Relaxed structures: Mn3Si4

Films of Mn3Si4 were cut with (001) or (101) faces. Each has the bulk's composition, and bare surfaces. The in-plane lattice was held at the bulk's, and all atoms relaxed.

The (001) surface of Mn3Si4 (I4/mmm), 9.2 Å film, spin-polarized, relaxed in r2SCAN:
7
Lattice="2.8754 0 0 0 2.8754 0 0 0 20.747" pbc="T T F"
Si 0 0 6.541
Mn 1.438 1.438 7.647
Si 0 0 9.064
Mn 1.438 1.438 10.373
Si 0 0 11.683
Mn 1.438 1.438 13.1
Si 0 0 14.206

The (001) surface of Mn3Si4 (I4/mmm), 9.2 Å film, spin-polarized, relaxed in PBEsol:
7
Lattice="2.8716 0 0 0 2.8716 0 0 0 20.747" pbc="T T F"
Si 0 0 6.546
Mn 1.436 1.436 7.624
Si 0 0 9.061
Mn 1.436 1.436 10.373
Si 0 0 11.686
Mn 1.436 1.436 13.123
Si 0 0 14.201

The (101) surface of Mn3Si4 (I4/mmm), 8.5 Å film, spin-polarized, relaxed in r2SCAN:
21
Lattice="2.8754 0 0 -1.4377 9.2992 0 0 0 21.1078" pbc="T T F"
Si 1.438 1.155 6.473
Si 1.438 3.477 6.556
Mn 1.438 6.134 7.06
Mn 1.438 8.87 7.676
Mn 0 2.198 8.224
Si 0 4.642 8.355
Si 0 7.272 8.995
Si 1.438 0.686 9.481
Si 1.438 3.181 9.74
Mn 1.438 5.615 10.003
Mn 1.438 8.415 10.554
Mn 0 1.916 11.104
Si 0 4.35 11.368
Si 0 6.845 11.627
Si 1.438 0.259 12.113
Si 1.438 2.889 12.753
Mn 1.438 5.333 12.884
Mn 1.438 7.96 13.432
Mn 0 1.397 14.048
Si 0 4.054 14.552
Si 0 6.376 14.635

The (101) surface of Mn3Si4 (I4/mmm), 8.5 Å film, spin-polarized, relaxed in PBEsol:
21
Lattice="2.8716 0 0 -1.4358 9.3192 0 0 0 21.1078" pbc="T T F"
Si 1.436 3.837 6.628
Si 1.436 0.975 6.88
Mn 1.436 6.338 7.25
Mn 1.436 8.789 7.836
Mn 0 2.439 8.01
Si 0 4.853 8.433
Si 0 7.32 9.05
Si 1.436 0.663 9.408
Si 1.436 3.233 9.685
Mn 1.436 5.657 10.165
Mn 1.436 8.433 10.554
Mn 0 1.891 10.943
Si 0 4.314 11.423
Si 0 6.884 11.7
Si 1.436 0.227 12.058
Si 1.436 2.694 12.675
Mn 1.436 5.108 13.098
Mn 1.436 8.077 13.272
Mn 0 1.209 13.858
Si 0 6.572 14.227
Si 0 3.71 14.48
